Relaxed structures from a DFT study of P on O's site in ZnInGaO4 (R3m)

They can include metastable forms and reference structures, such as a clean host or a free molecule. Learned potentials proposed many of the starting structures, and made any amorphous part.

A periodic cell (9 Ga, 9 In, 35 O, 1 P and 9 Zn atoms, charge +3), relaxed in DD-RSH-CAM:
63
Lattice="-4.966 -8.6013 0 4.966 -8.6013 0 -1.6553 -4.7785 8.5883" pbc="T T T"
Zn -0.013 -11.481 0.036
Zn 3.299 -5.823 0.01
Zn -1.259 -8.417 0.099
Zn -3.223 -5.66 0.102
Zn -1.661 -2.902 0.053
Zn 1.708 -3.167 0.17
O -0.313 -15.875 0.499
O 1.638 -12.374 0.595
O 0.129 -9.601 0.607
O 1.635 -6.667 0.642
O -1.585 -6.61 0.598
O -0.024 -3.854 0.626
O -1.574 -12.553 0.652
O -4.124 -9.454 0.677
P 4.425 -8.751 0.839
O -1.629 -8.646 2.313
O 1.623 -14.287 2.36
O -3.228 -11.295 2.37
O 3.282 -11.331 2.397
O 1.665 -8.604 2.525
Ga -1.706 -6.703 2.501
Ga 0.044 -3.639 2.507
O -1.494 -14.428 2.578
Ga -1.625 -12.457 2.616
Ga 1.648 -12.381 2.567
O -0.009 -11.446 2.639
Ga 0.02 -9.558 2.599
Ga 1.766 -6.689 2.554
O 0.019 -5.676 2.659
Ga 3.281 -9.491 2.772
Ga -3.335 -9.313 2.804
Ga 0.208 -15.451 2.888
O -4.907 -12.192 4.398
O -1.776 -6.81 4.396
O -3.285 -15.286 4.516
O -1.768 -12.442 4.537
O 1.7 -12.412 4.503
O -1.581 -18.075 4.593
O 0.002 -9.448 4.557
O 0.037 -15.268 4.723
O -3.317 -9.546 4.654
In -0.087 -5.648 4.821
In -0.005 -11.437 5.479
In -1.683 -14.312 5.625
In 3.313 -11.425 5.599
In 1.657 -14.297 5.743
In -3.319 -11.438 5.673
In -1.642 -8.567 5.675
In 1.633 -8.543 5.686
In 0.017 -17.176 5.772
O -1.454 -4.835 6.284
O -0.067 -13.272 6.589
O -1.617 -10.505 6.631
O 1.654 -10.494 6.625
O -1.701 -16.205 6.67
O -5.007 -10.529 6.74
O -3.265 -7.649 6.691
O -3.425 -13.38 6.793
O -0.009 -7.515 6.806
Zn -5.128 -14.192 7.45
O 1.77 -14.183 8.454
Zn -0.043 -13.292 8.532
Zn -1.606 -10.478 8.575

A periodic cell (9 Ga, 9 In, 35 O, 1 P and 9 Zn atoms, charge +2, net moment 1 μB), relaxed in DD-RSH-CAM:
63
Lattice="-4.966 -8.6013 0 4.966 -8.6013 0 -1.6553 -4.7785 8.5883" pbc="T T T"
O 1.652 -12.423 0.138
Zn -3.225 -5.83 0.065
Zn -1.53 -2.894 0.065
Zn -0.115 -11.403 0.206
O -0.014 -15.332 0.361
O -3.26 -9.588 0.42
O 3.34 -9.526 0.363
O 1.662 -6.695 0.526
O -1.715 -12.468 0.604
O 0.009 -9.485 0.604
O -1.582 -6.745 0.586
O 0.083 -3.86 0.587
Ga 0.077 -15.323 2.221
Ga 3.379 -9.608 2.223
Ga -3.29 -9.57 2.3
O 1.67 -14.243 2.375
O 0.051 -11.498 2.433
O 3.238 -11.527 2.377
O -1.578 -14.369 2.508
Ga -1.652 -12.472 2.542
Ga 0.043 -9.537 2.542
O 1.724 -8.653 2.509
Ga -1.64 -6.724 2.518
Ga 1.71 -6.722 2.502
Ga 0.037 -3.82 2.519
O -3.251 -11.444 2.603
O -1.647 -8.666 2.602
O 0.036 -5.756 2.561
Ga 1.655 -12.424 2.677
P -0.304 -17.024 3.822
O -3.923 -9.2 4.138
O -5.001 -12.363 4.442
O -1.727 -6.691 4.441
O -3.283 -15.308 4.455
O -1.628 -12.45 4.481
O 1.679 -12.439 4.546
O 0.036 -9.568 4.48
O -1.34 -17.833 4.84
O -0.124 -15.725 4.841
In 0.002 -5.736 5.426
In -3.324 -11.529 5.5
In -0.001 -11.468 5.516
In -1.612 -8.559 5.498
In -1.705 -14.354 5.581
In 1.677 -14.372 5.609
In 3.353 -11.469 5.61
In 1.646 -8.55 5.58
O -3.348 -13.373 6.533
O -0.006 -13.424 6.527
O -1.749 -10.458 6.466
O 1.69 -10.485 6.526
O -0.026 -7.617 6.533
O -1.61 -4.805 6.502
In -0.102 -17.145 6.588
O -4.879 -10.641 6.646
O -3.158 -7.656 6.647
O -1.916 -16.096 6.826
Zn -1.586 -4.819 8.424
Zn -3.261 -13.386 8.497
Zn -0.027 -13.364 8.524
Zn 1.626 -10.498 8.523
Zn 0.028 -7.687 8.496
Zn -1.641 -10.522 8.559

A periodic cell (9 Ga, 9 In, 35 O, 1 P and 9 Zn atoms, charge +1), relaxed in DD-RSH-CAM:
63
Lattice="-4.966 -8.6013 0 4.966 -8.6013 0 -1.6553 -4.7785 8.5883" pbc="T T T"
Zn -1.63 -14.397 0.043
Zn 1.721 -8.594 0.044
Zn -0.019 -11.458 0.096
O -3.162 -9.643 0.142
Zn -3.319 -5.773 0.07
Zn -1.626 -2.841 0.07
O 1.665 -12.43 0.522
O 0.014 -15.392 0.634
O -1.647 -12.475 0.579
O 0.047 -9.54 0.58
O 3.405 -9.52 0.634
O -1.636 -6.725 0.579
O 1.634 -6.679 0.608
O 0.039 -3.824 0.579
Ga -2.949 -9.766 1.921
O -1.619 -14.352 2.546
O 1.684 -14.293 2.498
Ga 1.662 -12.428 2.547
O -3.203 -11.512 2.512
O 0.023 -11.482 2.471
O 3.288 -11.515 2.498
O -1.564 -8.672 2.512
O 1.688 -8.625 2.545
Ga -1.652 -6.719 2.523
O -0.007 -5.73 2.546
Ga 0.027 -3.812 2.524
Ga 0.052 -15.224 2.636
Ga -1.606 -12.475 2.557
Ga 0.069 -9.574 2.557
Ga 3.278 -9.637 2.637
Ga 1.661 -6.693 2.551
P -4.551 -8.841 3.042
O -3.325 -15.283 4.476
O -4.98 -12.365 4.451
O -1.665 -12.37 4.495
O 1.619 -12.403 4.499
O -0.052 -9.577 4.495
O -3.828 -9.258 4.457
O -1.714 -6.707 4.451
O -1.749 -18.161 4.632
O -0.045 -15.21 4.632
In -1.688 -14.283 5.55
In -3.386 -11.452 5.512
In -1.707 -8.545 5.511
In -0.021 -5.722 5.473
In 1.612 -14.297 5.575
In 3.255 -11.45 5.576
In -0.034 -11.449 5.578
In 1.593 -8.6 5.55
In -0.144 -17.119 5.978
O -3.336 -13.331 6.504
O -1.807 -10.425 6.522
O -0.055 -7.648 6.504
O -1.659 -4.775 6.531
O -1.81 -16.157 6.698
O -0.033 -13.317 6.657
O -4.993 -10.537 6.662
O 1.584 -10.516 6.657
O -3.302 -7.61 6.662
Zn -3.138 -13.326 8.418
Zn 0.039 -7.824 8.418
Zn -1.621 -4.799 8.476
Zn -1.67 -10.505 8.579

A periodic cell (9 Ga, 9 In, 35 O, 1 P and 9 Zn atoms, net moment 1 μB), relaxed in DD-RSH-CAM:
63
Lattice="-4.966 -8.6013 0 4.966 -8.6013 0 -1.6553 -4.7785 8.5883" pbc="T T T"
Zn 0.002 -5.735 0.016
O 0.004 -15.219 0.49
O -3.239 -9.599 0.493
O 3.25 -9.598 0.491
O -1.643 -12.413 0.556
O 1.642 -12.417 0.551
O -0.004 -9.574 0.556
O -1.659 -6.696 0.579
O 1.658 -6.692 0.596
O 0.003 -3.817 0.579
P 0.001 -17.202 2.517
Ga 0.005 -15.026 2.531
O -1.682 -14.269 2.513
O 1.693 -14.27 2.508
Ga -1.641 -12.416 2.527
Ga 1.648 -12.419 2.535
O -3.27 -11.532 2.515
O 0.007 -11.472 2.519
O 3.273 -11.532 2.507
Ga -3.081 -9.689 2.522
Ga 3.085 -9.693 2.532
Ga 0 -9.573 2.527
O -1.579 -8.605 2.515
O 1.585 -8.611 2.513
Ga -1.654 -6.69 2.535
Ga 1.655 -6.69 2.536
O 0 -5.733 2.519
Ga 0.001 -3.823 2.535
O -1.724 -18.203 4.527
O -3.3 -15.297 4.466
O 0.004 -15.21 4.527
O -4.97 -12.414 4.471
O -1.639 -12.412 4.486
O 1.645 -12.417 4.496
O -3.237 -9.599 4.519
O -0.003 -9.577 4.485
O -1.666 -6.691 4.471
In 0 -17.202 5.55
In 0.001 -5.734 5.507
In -1.657 -14.321 5.554
In 1.653 -14.323 5.572
In -3.298 -11.472 5.553
In -0.005 -11.465 5.56
In 3.299 -11.471 5.573
In -1.646 -8.609 5.553
In 1.642 -8.606 5.553
O -1.656 -16.246 6.574
O -3.317 -13.377 6.567
O -0.012 -13.357 6.605
O -4.957 -10.504 6.575
O -1.648 -10.516 6.631
O 1.63 -10.512 6.606
O -3.313 -7.656 6.575
O -0.005 -7.639 6.567
O -1.646 -4.783 6.579
Zn -3.289 -13.374 8.548
Zn 0.006 -7.668 8.548
Zn -1.65 -4.782 8.528
Zn -1.654 -16.248 8.551
Zn -0.022 -13.371 8.569
Zn -4.948 -10.494 8.554
Zn 1.636 -10.498 8.569
Zn -3.318 -7.671 8.554

A periodic cell (9 Ga, 9 In, 35 O, 1 P and 9 Zn atoms, charge -1), relaxed in DD-RSH-CAM:
63
Lattice="-4.966 -8.6013 0 4.966 -8.6013 0 -1.6553 -4.7785 8.5883" pbc="T T T"
Zn -4.963 -8.605 0.032
Zn 1.634 -8.588 0.013
Zn 0.006 -5.737 0.024
Zn 3.289 -5.723 0.014
O 0.015 -15.242 0.502
O -1.626 -12.399 0.538
O 1.633 -12.412 0.534
O -3.265 -9.584 0.508
O -0.008 -9.596 0.538
O 3.272 -9.596 0.501
O -1.667 -6.687 0.554
O 1.65 -6.686 0.61
O -0.008 -3.814 0.554
O -1.57 -8.59 2.448
Ga 0.011 -15.064 2.507
O -1.687 -14.268 2.456
O 1.706 -14.269 2.464
Ga -1.638 -12.415 2.535
Ga 1.65 -12.421 2.546
O -3.277 -11.547 2.45
O 0.01 -11.473 2.524
O 3.278 -11.546 2.463
Ga -3.109 -9.673 2.504
Ga 3.117 -9.68 2.504
Ga 0.001 -9.576 2.535
O 1.58 -8.606 2.456
Ga -1.658 -6.687 2.526
Ga 1.655 -6.689 2.541
O -0.008 -5.729 2.506
Ga -0.003 -3.821 2.526
P 0.002 -17.206 2.934
O -3.307 -15.292 4.461
O 0.007 -14.938 4.502
O -4.968 -12.419 4.468
O -1.647 -12.419 4.484
O 1.655 -12.424 4.501
O -2.989 -9.741 4.485
O 3.006 -9.74 4.5
O -0.001 -9.566 4.484
O -1.661 -6.691 4.467
In -0.002 -17.199 5.431
In -0.004 -5.732 5.498
In -1.65 -14.301 5.564
In 1.65 -14.303 5.591
In -3.281 -11.479 5.565
In -0.002 -11.466 5.552
In 3.279 -11.479 5.591
In -1.629 -8.619 5.565
In 1.628 -8.622 5.563
O -1.634 -16.258 6.525
O -4.957 -10.474 6.536
O -3.336 -7.671 6.537
O -3.325 -13.383 6.579
O -0.002 -7.629 6.579
O -1.639 -4.786 6.609
O -0.014 -13.321 6.657
O -1.619 -10.532 6.664
O 1.599 -10.528 6.657
Zn -1.644 -16.254 8.509
Zn -4.955 -10.483 8.53
Zn -3.331 -7.671 8.531
Zn -3.294 -13.377 8.571
Zn 0.007 -7.663 8.571

A periodic cell (9 Ga, 9 In, 36 O and 9 Zn atoms), relaxed in DD-RSH-CAM:
63
Lattice="-4.966 -8.6013 0 4.966 -8.6013 0 -1.6553 -4.7785 8.5883" pbc="T T T"
Zn -0.011 -17.196 0.02
Zn -1.665 -14.329 0.02
Zn 1.646 -14.329 0.019
Zn -3.321 -11.461 0.016
Zn -0.011 -11.462 0.015
Zn 3.3 -11.464 0.019
Zn -1.667 -8.596 0.016
Zn 1.645 -8.596 0.02
Zn -0.01 -5.728 0.023
O -0.009 -15.285 0.595
O -1.665 -12.416 0.596
O 1.644 -12.418 0.593
O -3.321 -9.551 0.596
O -0.012 -9.553 0.596
O 3.301 -9.552 0.595
O -1.666 -6.687 0.596
O 1.647 -6.685 0.596
O -0.008 -3.815 0.596
O -0.007 -17.198 2.534
O -1.661 -14.33 2.541
O 1.649 -14.331 2.54
O -3.317 -11.464 2.543
O -0.005 -11.465 2.542
O 3.304 -11.464 2.54
O -1.662 -8.597 2.543
O 1.648 -8.598 2.541
O -0.005 -5.73 2.535
Ga -0.008 -15.287 2.554
Ga -1.662 -12.418 2.556
Ga 1.649 -12.42 2.56
Ga -3.319 -9.552 2.556
Ga -0.008 -9.554 2.556
Ga 3.303 -9.552 2.554
Ga -1.662 -6.685 2.557
Ga 1.649 -6.685 2.557
Ga -0.007 -3.819 2.557
O -1.665 -18.155 4.502
O -3.318 -15.287 4.504
O -0.007 -15.284 4.502
O -4.974 -12.421 4.505
O -1.663 -12.417 4.506
O 1.649 -12.42 4.508
O -3.32 -9.551 4.504
O -0.009 -9.553 4.506
O -1.662 -6.684 4.505
In -0.008 -17.198 5.565
In -1.663 -14.327 5.563
In 1.645 -14.329 5.566
In -3.319 -11.463 5.565
In -0.009 -11.462 5.57
In 3.301 -11.462 5.566
In -1.664 -8.595 5.565
In 1.645 -8.597 5.563
In -0.009 -5.728 5.569
O -1.666 -16.24 6.613
O -3.322 -13.373 6.615
O -0.011 -13.372 6.616
O -4.976 -10.507 6.615
O -1.667 -10.504 6.616
O 1.644 -10.505 6.616
O -3.319 -7.638 6.615
O -0.01 -7.637 6.615
O -1.667 -4.77 6.614

A periodic cell (9 Ga, 9 In, 35 O, 1 P and 9 Zn atoms, charge +2, atomic moments summing to 0.6 μB), relaxed in r2SCAN:
63
Lattice="-4.966 -8.6013 0 4.966 -8.6013 0 -1.6553 -4.7785 8.5883" pbc="T T T"
Zn -3.219 -5.832 0.077
Zn -1.525 -2.899 0.077
O 1.648 -12.42 0.197
Zn -0.126 -11.396 0.212
O -0.012 -15.34 0.34
O 3.348 -9.524 0.343
O -3.255 -9.591 0.4
O 1.663 -6.695 0.515
O -1.722 -12.476 0.599
O 0.012 -9.474 0.599
O -1.574 -6.752 0.569
O 0.093 -3.865 0.57
Ga 0.096 -15.366 2.221
Ga 3.426 -9.603 2.225
Ga -3.303 -9.563 2.294
O 1.67 -14.257 2.378
O 0.04 -11.492 2.427
O 3.251 -11.519 2.381
O -1.551 -14.388 2.525
Ga -1.646 -12.478 2.544
Ga 0.052 -9.538 2.544
O 1.755 -8.667 2.525
Ga -1.636 -6.723 2.508
Ga 1.72 -6.728 2.496
Ga 0.038 -3.825 2.509
O -3.252 -11.437 2.624
O -1.654 -8.669 2.623
O 0.042 -5.759 2.551
Ga 1.652 -12.422 2.664
P -0.286 -17.035 3.812
O -3.892 -9.219 4.175
O -3.286 -15.306 4.44
O -5.019 -12.359 4.424
O -1.74 -6.676 4.423
O -1.623 -12.441 4.479
O 1.668 -12.432 4.542
O 0.031 -9.578 4.478
O -1.346 -17.852 4.833
O -0.111 -15.712 4.835
In -0.008 -5.731 5.425
In -3.338 -11.5 5.461
In -1.644 -8.562 5.459
In 1.665 -14.371 5.606
In -1.716 -14.341 5.574
In -0.003 -11.467 5.563
In 3.346 -11.46 5.607
In 1.629 -8.547 5.574
O -3.364 -13.354 6.536
O -1.751 -10.457 6.491
O -0.051 -7.613 6.535
O -1.618 -4.801 6.507
In -0.113 -17.138 6.616
O -0.017 -13.427 6.554
O 1.686 -10.474 6.553
O -4.879 -10.638 6.663
O -3.16 -7.658 6.663
O -1.937 -16.084 6.838
Zn -1.574 -4.826 8.415
Zn -3.255 -13.386 8.475
Zn -0.021 -13.365 8.531
Zn -1.642 -10.522 8.537
Zn 1.63 -10.501 8.53
Zn 0.032 -7.693 8.474
